Relaxed structures: Ti2Fe3Sb2

In Ti2Fe3Sb2, one Sb atom in 8 (13-fold site) was replaced by As, Se or Bi. All runs used one cell of 28 atoms, in which the atoms and the lattice relaxed.

Ti2Fe3Sb2 (R3m), relaxed in r2SCAN+rVV10:
{"group": "R3m", "cell": {"a": 4.177, "c": 20.308}, "sites": [["Fe", "3a", 0, 0, 0.1276], ["Fe", "3a", 0, 0, 0.3818], ["Fe", "3a", 0, 0, 0.8751], ["Sb", "3a", 0, 0, 0.2566], ["Sb", "3a", 0, 0, 0.7481], ["Ti", "3a", 0, 0, 0.0001], ["Ti", "3a", 0, 0, 0.5069]]}

Ti2Fe3Sb2 (R3m), relaxed in PBE0:
{"group": "R3m", "cell": {"a": 4.158, "c": 20.219}, "sites": [["Fe", "3a", 0, 0, 0.1252], ["Fe", "3a", 0, 0, 0.6178], ["Fe", "3a", 0, 0, 0.8724], ["Sb", "3a", 0, 0, 0.2523], ["Sb", "3a", 0, 0, 0.7429], ["Ti", "3a", 0, 0, 0.0002], ["Ti", "3a", 0, 0, 0.493]]}

Ti2Fe3Sb2 (R3m), relaxed in HSE06:
{"group": "R3m", "cell": {"a": 4.16, "c": 20.226}, "sites": [["Fe", "3a", 0, 0, 0.1252], ["Fe", "3a", 0, 0, 0.6178], ["Fe", "3a", 0, 0, 0.8724], ["Sb", "3a", 0, 0, 0.2523], ["Sb", "3a", 0, 0, 0.743], ["Ti", "3a", 0, 0, 0.0001], ["Ti", "3a", 0, 0, 0.493]]}

As substituting for Sb (13-fold site) in Ti2Fe3Sb2 (R3m), 1 in 8, relaxed in r2SCAN:
{"group": "R3m", "cell": {"a": 8.322, "c": 20.316}, "sites": [["As", "3a", 0, 0, 0.2495], ["Fe", "3a", 0, 0, 0.1272], ["Fe", "3a", 0, 0, 0.6176], ["Fe", "3a", 0, 0, 0.873], ["Fe", "9b", 0.0005, 0.5003, 0.1254], ["Fe", "9b", 0.0068, 0.5034, 0.8733], ["Fe", "9b", 0.1713, 0.3427, 0.9508], ["Sb", "3a", 0, 0, 0.7423], ["Sb", "9b", 0.0003, 0.5001, 0.2521], ["Sb", "9b", 0.0003, 0.5002, 0.7437], ["Ti", "3a", 0, 0, 0.4935], ["Ti", "3a", 0, 0, 0.9996], ["Ti", "9b", 0.0081, 0.5041, 0.9986], ["Ti", "9b", 0.1672, 0.3345, 0.827]]}

As substituting for Sb (13-fold site) in Ti2Fe3Sb2 (R3m), 1 in 8, relaxed in PBEsol:
{"group": "R3m", "cell": {"a": 8.286, "c": 20.194}, "sites": [["As", "3a", 0, 0, 0.2494], ["Fe", "3a", 0, 0, 0.1271], ["Fe", "3a", 0, 0, 0.6175], ["Fe", "3a", 0, 0, 0.873], ["Fe", "9b", 0.0006, 0.5003, 0.1252], ["Fe", "9b", 0.0073, 0.5036, 0.8733], ["Fe", "9b", 0.1716, 0.3432, 0.9508], ["Sb", "3a", 0, 0, 0.7422], ["Sb", "9b", 0.0001, 0.5, 0.2523], ["Sb", "9b", 0.0006, 0.5003, 0.7437], ["Ti", "3a", 0, 0, 0.4933], ["Ti", "3a", 0, 0, 0.9997], ["Ti", "9b", 0.0083, 0.5041, 0.9988], ["Ti", "9b", 0.1672, 0.3343, 0.8269]]}

As substituting for Sb (13-fold site) in Ti2Fe3Sb2 (R3m), 1 in 8, relaxed in r2SCAN+rVV10:
{"group": "R3m", "cell": {"a": 8.3, "c": 20.252}, "sites": [["As", "3a", 0, 0, 0.7496], ["Fe", "3a", 0, 0, 0.1175], ["Fe", "3a", 0, 0, 0.3729], ["Fe", "3a", 0, 0, 0.6271], ["Fe", "9b", 0.0005, 0.5002, 0.6253], ["Fe", "9b", 0.0067, 0.5034, 0.3732], ["Fe", "9b", 0.1713, 0.3427, 0.4508], ["Sb", "3a", 0, 0, 0.2422], ["Sb", "9b", 0.0002, 0.5001, 0.7522], ["Sb", "9b", 0.0004, 0.5002, 0.2437], ["Ti", "3a", 0, 0, 0.4997], ["Ti", "3a", 0, 0, 0.9933], ["Ti", "9b", 0.0081, 0.504, 0.4987], ["Ti", "9b", 0.1672, 0.3344, 0.3269]]}

As substituting for Sb (13-fold site) in Ti2Fe3Sb2 (R3m), 1 in 8, relaxed in PBE0:
{"group": "R3m", "cell": {"a": 8.262, "c": 20.163}, "sites": [["As", "3a", 0, 0, 0.7499], ["Fe", "3a", 0, 0, 0.117], ["Fe", "3a", 0, 0, 0.3728], ["Fe", "3a", 0, 0, 0.6271], ["Fe", "9b", 0.0005, 0.5002, 0.6256], ["Fe", "9b", 0.0064, 0.5032, 0.3732], ["Fe", "9b", 0.1712, 0.3424, 0.4506], ["Sb", "3a", 0, 0, 0.2417], ["Sb", "9b", 0.0002, 0.5001, 0.2433], ["Sb", "9b", 0.0004, 0.5002, 0.7527], ["Ti", "3a", 0, 0, 0.5], ["Ti", "3a", 0, 0, 0.9931], ["Ti", "9b", 0.0084, 0.5042, 0.4989], ["Ti", "9b", 0.1672, 0.3344, 0.3269]]}

As substituting for Sb (13-fold site) in Ti2Fe3Sb2 (R3m), 1 in 8, relaxed in HSE06:
{"group": "R3m", "cell": {"a": 8.265, "c": 20.171}, "sites": [["As", "3a", 0, 0, 0.7499], ["Fe", "3a", 0, 0, 0.117], ["Fe", "3a", 0, 0, 0.3728], ["Fe", "3a", 0, 0, 0.6271], ["Fe", "9b", 0.0005, 0.5002, 0.6256], ["Fe", "9b", 0.0064, 0.5032, 0.3732], ["Fe", "9b", 0.1712, 0.3425, 0.4506], ["Sb", "3a", 0, 0, 0.2417], ["Sb", "9b", 0.0003, 0.5001, 0.2434], ["Sb", "9b", 0.0004, 0.5002, 0.7527], ["Ti", "3a", 0, 0, 0.5], ["Ti", "3a", 0, 0, 0.9932], ["Ti", "9b", 0.0085, 0.5043, 0.4989], ["Ti", "9b", 0.1672, 0.3344, 0.3269]]}

Se substituting for Sb (13-fold site) in Ti2Fe3Sb2 (R3m), 1 in 8, spin-polarized, relaxed in r2SCAN:
{"group": "R3m", "cell": {"a": 8.576, "c": 20.622}, "sites": [["Fe", "3a", 0, 0, 0.1429], ["Fe", "3a", 0, 0, 0.6175], ["Fe", "3a", 0, 0, 0.8778], ["Fe", "9b", 0.0014, 0.5007, 0.1222], ["Fe", "9b", 0.0277, 0.5138, 0.8715], ["Fe", "9b", 0.1686, 0.3372, 0.95], ["Sb", "3a", 0, 0, 0.7421], ["Sb", "9b", 0.0009, 0.5004, 0.7436], ["Sb", "9b", 0.0046, 0.5023, 0.2486], ["Se", "3a", 0, 0, 0.2665], ["Ti", "3a", 0, 0, 0.4908], ["Ti", "3a", 0, 0, 0.9996], ["Ti", "9b", 0.0151, 0.5075, 0.4906], ["Ti", "9b", 0.167, 0.334, 0.3329]]}

Se substituting for Sb (13-fold site) in Ti2Fe3Sb2 (R3m), 1 in 8, spin-polarized, relaxed in PBEsol (doubtful):
{"group": "R3m", "cell": {"a": 8.297, "c": 20.2}, "sites": [["Fe", "3a", 0, 0, 0.1296], ["Fe", "3a", 0, 0, 0.6175], ["Fe", "3a", 0, 0, 0.8727], ["Fe", "9b", 0.0019, 0.5009, 0.1247], ["Fe", "9b", 0.0049, 0.5025, 0.8732], ["Fe", "9b", 0.1732, 0.3465, 0.951], ["Sb", "3a", 0, 0, 0.7424], ["Sb", "9b", 0.0006, 0.5003, 0.7437], ["Sb", "9b", 0.1673, 0.3347, 0.5852], ["Se", "3a", 0, 0, 0.2499], ["Ti", "3a", 0, 0, 0.4931], ["Ti", "3a", 0, 0, 0.9995], ["Ti", "9b", 0.0016, 0.5008, 0.4931], ["Ti", "9b", 0.0049, 0.5025, 0.9992]]}

Se substituting for Sb (13-fold site) in Ti2Fe3Sb2 (R3m), 1 in 8, spin-polarized, relaxed in r2SCAN+rVV10:
{"group": "R3m", "cell": {"a": 8.539, "c": 20.543}, "sites": [["Fe", "3a", 0, 0, 0.1422], ["Fe", "3a", 0, 0, 0.6176], ["Fe", "3a", 0, 0, 0.8776], ["Fe", "9b", 0.0014, 0.5007, 0.1223], ["Fe", "9b", 0.0275, 0.5138, 0.8715], ["Fe", "9b", 0.1688, 0.3375, 0.9501], ["Sb", "3a", 0, 0, 0.7421], ["Sb", "9b", 0.0009, 0.5004, 0.7435], ["Sb", "9b", 0.0045, 0.5022, 0.2488], ["Se", "3a", 0, 0, 0.2661], ["Ti", "3a", 0, 0, 0.4909], ["Ti", "3a", 0, 0, 0.9998], ["Ti", "9b", 0.0147, 0.5074, 0.4905], ["Ti", "9b", 0.1669, 0.3338, 0.3329]]}

Bi substituting for Sb (13-fold site) in Ti2Fe3Sb2 (R3m), 1 in 8, relaxed in r2SCAN:
{"group": "R3m", "cell": {"a": 8.411, "c": 20.383}, "sites": [["Bi", "3a", 0, 0, 0.2542], ["Fe", "3a", 0, 0, 0.1241], ["Fe", "3a", 0, 0, 0.6187], ["Fe", "3a", 0, 0, 0.8721], ["Fe", "9b", 0.0058, 0.5029, 0.6184], ["Fe", "9b", 0.167, 0.3339, 0.4579], ["Fe", "9b", 0.1688, 0.3376, 0.2053], ["Sb", "3a", 0, 0, 0.7441], ["Sb", "9b", 0.0002, 0.5001, 0.7433], ["Sb", "9b", 0.1667, 0.3334, 0.5848], ["Ti", "3a", 0, 0, 0.493], ["Ti", "3a", 0, 0, 0.9998], ["Ti", "9b", 0.0006, 0.5003, 0.493], ["Ti", "9b", 0.1692, 0.3384, 0.3338]]}

Bi substituting for Sb (13-fold site) in Ti2Fe3Sb2 (R3m), 1 in 8, relaxed in PBEsol:
{"group": "R3m", "cell": {"a": 8.374, "c": 20.26}, "sites": [["Bi", "3a", 0, 0, 0.2543], ["Fe", "3a", 0, 0, 0.1241], ["Fe", "3a", 0, 0, 0.6187], ["Fe", "3a", 0, 0, 0.8721], ["Fe", "9b", 0.0058, 0.5029, 0.6185], ["Fe", "9b", 0.167, 0.3339, 0.4577], ["Fe", "9b", 0.1688, 0.3376, 0.2053], ["Sb", "3a", 0, 0, 0.7441], ["Sb", "9b", 0.0001, 0.5, 0.2516], ["Sb", "9b", 0.0001, 0.5001, 0.7433], ["Ti", "3a", 0, 0, 0.4928], ["Ti", "3a", 0, 0, 0.9999], ["Ti", "9b", 0.0006, 0.5003, 0.4928], ["Ti", "9b", 0.1691, 0.3382, 0.3339]]}

Bi substituting for Sb (13-fold site) in Ti2Fe3Sb2 (R3m), 1 in 8, relaxed in r2SCAN+rVV10:
{"group": "R3m", "cell": {"a": 8.387, "c": 20.32}, "sites": [["Bi", "3a", 0, 0, 0.2543], ["Fe", "3a", 0, 0, 0.1242], ["Fe", "3a", 0, 0, 0.6186], ["Fe", "3a", 0, 0, 0.8721], ["Fe", "9b", 0.0057, 0.5028, 0.6184], ["Fe", "9b", 0.1669, 0.3339, 0.4579], ["Fe", "9b", 0.1688, 0.3376, 0.2052], ["Sb", "3a", 0, 0, 0.7441], ["Sb", "9b", 0.0002, 0.5001, 0.7432], ["Sb", "9b", 0.1667, 0.3334, 0.5849], ["Ti", "3a", 0, 0, 0.4928], ["Ti", "3a", 0, 0, 0.9999], ["Ti", "9b", 0.0005, 0.5003, 0.4929], ["Ti", "9b", 0.1691, 0.3382, 0.3338]]}

Bi substituting for Sb (13-fold site) in Ti2Fe3Sb2 (R3m), 1 in 8, relaxed in PBE0:
{"group": "R3m", "cell": {"a": 8.348, "c": 20.229}, "sites": [["Bi", "3a", 0, 0, 0.2549], ["Fe", "3a", 0, 0, 0.1244], ["Fe", "3a", 0, 0, 0.6183], ["Fe", "3a", 0, 0, 0.8721], ["Fe", "9b", 0.0056, 0.5028, 0.6181], ["Fe", "9b", 0.1669, 0.3337, 0.4581], ["Fe", "9b", 0.1686, 0.3373, 0.2052], ["Sb", "3a", 0, 0, 0.7437], ["Sb", "9b", 0.0002, 0.5001, 0.7427], ["Sb", "9b", 0.1668, 0.3336, 0.5853], ["Ti", "3a", 0, 0, 0.0002], ["Ti", "3a", 0, 0, 0.4927], ["Ti", "9b", 0.0003, 0.5002, 0.4928], ["Ti", "9b", 0.1692, 0.3384, 0.3341]]}

Bi substituting for Sb (13-fold site) in Ti2Fe3Sb2 (R3m), 1 in 8, relaxed in HSE06:
{"group": "R3m", "cell": {"a": 8.351, "c": 20.235}, "sites": [["Bi", "3a", 0, 0, 0.7549], ["Fe", "3a", 0, 0, 0.1183], ["Fe", "3a", 0, 0, 0.3721], ["Fe", "3a", 0, 0, 0.6244], ["Fe", "9b", 0.0056, 0.5028, 0.1181], ["Fe", "9b", 0.1669, 0.3338, 0.958], ["Fe", "9b", 0.1687, 0.3373, 0.7052], ["Sb", "3a", 0, 0, 0.2437], ["Sb", "9b", 0.0002, 0.5001, 0.2428], ["Sb", "9b", 0.1668, 0.3336, 0.0853], ["Ti", "3a", 0, 0, 0.5001], ["Ti", "3a", 0, 0, 0.9928], ["Ti", "9b", 0.0003, 0.5002, 0.9928], ["Ti", "9b", 0.1692, 0.3384, 0.8341]]}
